ScIn3O6 (P-3m1)

The starting structure is that of ScGaO3 (P6_3/mmc), with Ga replaced by In and half of the Sc replaced by In in one ordered arrangement.

VASP relaxed the cell in PBE, with PBE PAW potentials (O, Sc_sv, In_d), a 520 eV cutoff, Gaussian smearing of 0.02 eV. That geometry also served for the hybrid HSEsol (VASP) and mBJ (VASP). A copy was also relaxed with the machine-learned potential MACE-MPA-0.

Computing times, on virtual CPUs of a shared server
Method | k-points | One run
PBE (VASP) | 8×8×2 | 2 min on 1 CPU
mBJ (VASP) | 8×8×2 | 2.6 min on 2 CPUs
HSEsol (VASP) | 4×4×1 | 6.6 min on 2 CPUs
MACE-MPA-0 | n/a | under 1 s on 1 CPU
One run is the wall time to compute the 10-atom cell from scratch, at fixed geometry with those k-points, plus any analysis of its bands, orbitals and charges, which differs between methods.

A machine-learned potential finds that this structure, once disturbed, distorts and gains at least 13 meV per atom. In mBJ, the valence edge lies off the points of symmetry and was only roughly located, which at times puts the hole mass 10% or more off.

data_ScIn3O6
_symmetry_space_group_name_H-M 'P-3m1'
_symmetry_Int_Tables_number 164
_cell_length_a 3.543
_cell_length_b 3.543
_cell_length_c 12.555
_cell_angle_alpha 90
_cell_angle_beta 90
_cell_angle_gamma 120
loop_
_atom_site_label
_atom_site_fract_x
_atom_site_fract_y
_atom_site_fract_z
O1 0.3333 0.6667 0.4203
O2 0 0 0.2418
O3 0.3333 0.6667 0.0725
Sc1 0 0 0
In1 0 0 0.5
In2 0.3333 0.6667 0.2456

Sc has 6 O at 2.24 Å.

Property | Method and value
Band gap (eV) | PBE gives 1.10, HSEsol gives 2.31, mBJ gives 2.73
Formation energy (eV/atom) | PBE gives −1.959, MACE-MPA-0 gives −2.111
Volume per atom (Å³) | PBE gives 13.65, MACE-MPA-0 gives 13.68
Bulk modulus (GPa) | MACE-MPA-0 gives 147
Harmonic-mean electron mass (m_e) | PBE gives 0.230, mBJ gives 0.383
Harmonic-mean hole mass (m_e) | mBJ gives 2.89

In PBE the gap is indirect; the valence edge is mainly O p; the conduction edge is mainly In s and O s.

At 0 K, MACE-MPA-0 finds it unstable, with imaginary vibration at the zone centre (down to 75i cm⁻¹).